Relaxed structures: Cd4Zn2SSe5

Biaxial strain was applied to Cd4Zn2SSe5 in the (0001) plane. Positive strain is tensile. The atoms and the rest of the lattice relaxed, so that the only stress is the imposed one.

Cd4Zn2SSe5 (P3m1), -0.5% biaxial strain in the (0001) plane, relaxed in r2SCAN (VASP):
{"group": "P3m1", "cell": {"a": 4.164, "c": 20.829}, "sites": [["Cd", "1a", 0, 0, 0.3298], ["Cd", "1a", 0, 0, 0.6597], ["Cd", "1c", "2/3", "1/3", 0.1669], ["Cd", "1c", "2/3", "1/3", 0.8366], ["S", "1a", 0, 0, 0.2081], ["Se", "1a", 0, 0, 0.5324], ["Se", "1a", 0, 0, 0.8861], ["Se", "1c", "2/3", "1/3", 0.0394], ["Se", "1c", "2/3", "1/3", 0.3791], ["Se", "1c", "2/3", "1/3", 0.7098], ["Zn", "1a", 0, 0, 0.0038], ["Zn", "1c", "2/3", "1/3", 0.4966]]}

Cd4Zn2SSe5 (P3m1), -0.5% biaxial strain in the (0001) plane, relaxed in PBEsol (VASP):
{"group": "P3m1", "cell": {"a": 4.136, "c": 20.669}, "sites": [["Cd", "1a", 0, 0, 0.3295], ["Cd", "1a", 0, 0, 0.6598], ["Cd", "1c", "2/3", "1/3", 0.167], ["Cd", "1c", "2/3", "1/3", 0.8364], ["S", "1a", 0, 0, 0.2079], ["Se", "1a", 0, 0, 0.5326], ["Se", "1a", 0, 0, 0.8858], ["Se", "1c", "2/3", "1/3", 0.0394], ["Se", "1c", "2/3", "1/3", 0.379], ["Se", "1c", "2/3", "1/3", 0.7097], ["Zn", "1a", 0, 0, 0.0039], ["Zn", "1c", "2/3", "1/3", 0.4971]]}

Cd4Zn2SSe5 (P3m1), -1% biaxial strain in the (0001) plane, relaxed in r2SCAN (VASP):
{"group": "P3m1", "cell": {"a": 4.143, "c": 20.909}, "sites": [["Cd", "1a", 0, 0, 0.3295], ["Cd", "1a", 0, 0, 0.6593], ["Cd", "1c", "2/3", "1/3", 0.1665], ["Cd", "1c", "2/3", "1/3", 0.8362], ["S", "1a", 0, 0, 0.2084], ["Se", "1a", 0, 0, 0.5327], ["Se", "1a", 0, 0, 0.8864], ["Se", "1c", "2/3", "1/3", 0.0395], ["Se", "1c", "2/3", "1/3", 0.3796], ["Se", "1c", "2/3", "1/3", 0.7101], ["Zn", "1a", 0, 0, 0.0035], ["Zn", "1c", "2/3", "1/3", 0.4966]]}

Cd4Zn2SSe5 (P3m1), -1% biaxial strain in the (0001) plane, relaxed in PBEsol (VASP):
{"group": "P3m1", "cell": {"a": 4.115, "c": 20.75}, "sites": [["Cd", "1a", 0, 0, 0.3292], ["Cd", "1a", 0, 0, 0.6594], ["Cd", "1c", "2/3", "1/3", 0.1667], ["Cd", "1c", "2/3", "1/3", 0.836], ["S", "1a", 0, 0, 0.2082], ["Se", "1a", 0, 0, 0.5329], ["Se", "1a", 0, 0, 0.8862], ["Se", "1c", "2/3", "1/3", 0.0396], ["Se", "1c", "2/3", "1/3", 0.3794], ["Se", "1c", "2/3", "1/3", 0.71], ["Zn", "1a", 0, 0, 0.0037], ["Zn", "1c", "2/3", "1/3", 0.497]]}

Cd4Zn2SSe5 (P3m1), -1.5% biaxial strain in the (0001) plane, relaxed in r2SCAN (VASP):
{"group": "P3m1", "cell": {"a": 4.122, "c": 20.988}, "sites": [["Cd", "1a", 0, 0, 0.3292], ["Cd", "1a", 0, 0, 0.659], ["Cd", "1c", "2/3", "1/3", 0.166], ["Cd", "1c", "2/3", "1/3", 0.8358], ["S", "1a", 0, 0, 0.2087], ["Se", "1a", 0, 0, 0.533], ["Se", "1a", 0, 0, 0.8867], ["Se", "1c", "2/3", "1/3", 0.0397], ["Se", "1c", "2/3", "1/3", 0.38], ["Se", "1c", "2/3", "1/3", 0.7104], ["Zn", "1a", 0, 0, 0.0033], ["Zn", "1c", "2/3", "1/3", 0.4965]]}

Cd4Zn2SSe5 (P3m1), -1.5% biaxial strain in the (0001) plane, relaxed in PBEsol (VASP):
{"group": "P3m1", "cell": {"a": 4.094, "c": 20.832}, "sites": [["Cd", "1a", 0, 0, 0.3289], ["Cd", "1a", 0, 0, 0.659], ["Cd", "1c", "2/3", "1/3", 0.1663], ["Cd", "1c", "2/3", "1/3", 0.8357], ["S", "1a", 0, 0, 0.2086], ["Se", "1a", 0, 0, 0.5331], ["Se", "1a", 0, 0, 0.8865], ["Se", "1c", "2/3", "1/3", 0.0399], ["Se", "1c", "2/3", "1/3", 0.3798], ["Se", "1c", "2/3", "1/3", 0.7103], ["Zn", "1a", 0, 0, 0.0035], ["Zn", "1c", "2/3", "1/3", 0.4968]]}

Cd4Zn2SSe5 (P3m1), -1.5% biaxial strain in the (0001) plane, other dimensions held, relaxed in r2SCAN (VASP):
{"group": "P3m1", "cell": {"a": 4.122, "c": 20.745}, "sites": [["Cd", "1a", 0, 0, 0.3294], ["Cd", "1a", 0, 0, 0.6592], ["Cd", "1c", "2/3", "1/3", 0.1664], ["Cd", "1c", "2/3", "1/3", 0.8362], ["S", "1a", 0, 0, 0.2082], ["Se", "1a", 0, 0, 0.5325], ["Se", "1a", 0, 0, 0.8865], ["Se", "1c", "2/3", "1/3", 0.0394], ["Se", "1c", "2/3", "1/3", 0.3796], ["Se", "1c", "2/3", "1/3", 0.71], ["Zn", "1a", 0, 0, 0.0039], ["Zn", "1c", "2/3", "1/3", 0.4969]]}

Cd4Zn2SSe5 (P3m1), -1.5% biaxial strain in the (0001) plane, other dimensions held, relaxed in PBEsol (VASP):
{"group": "P3m1", "cell": {"a": 4.094, "c": 20.587}, "sites": [["Cd", "1a", 0, 0, 0.3291], ["Cd", "1a", 0, 0, 0.6593], ["Cd", "1c", "2/3", "1/3", 0.1667], ["Cd", "1c", "2/3", "1/3", 0.8361], ["S", "1a", 0, 0, 0.208], ["Se", "1a", 0, 0, 0.5326], ["Se", "1a", 0, 0, 0.8863], ["Se", "1c", "2/3", "1/3", 0.0395], ["Se", "1c", "2/3", "1/3", 0.3794], ["Se", "1c", "2/3", "1/3", 0.71], ["Zn", "1a", 0, 0, 0.004], ["Zn", "1c", "2/3", "1/3", 0.4972]]}
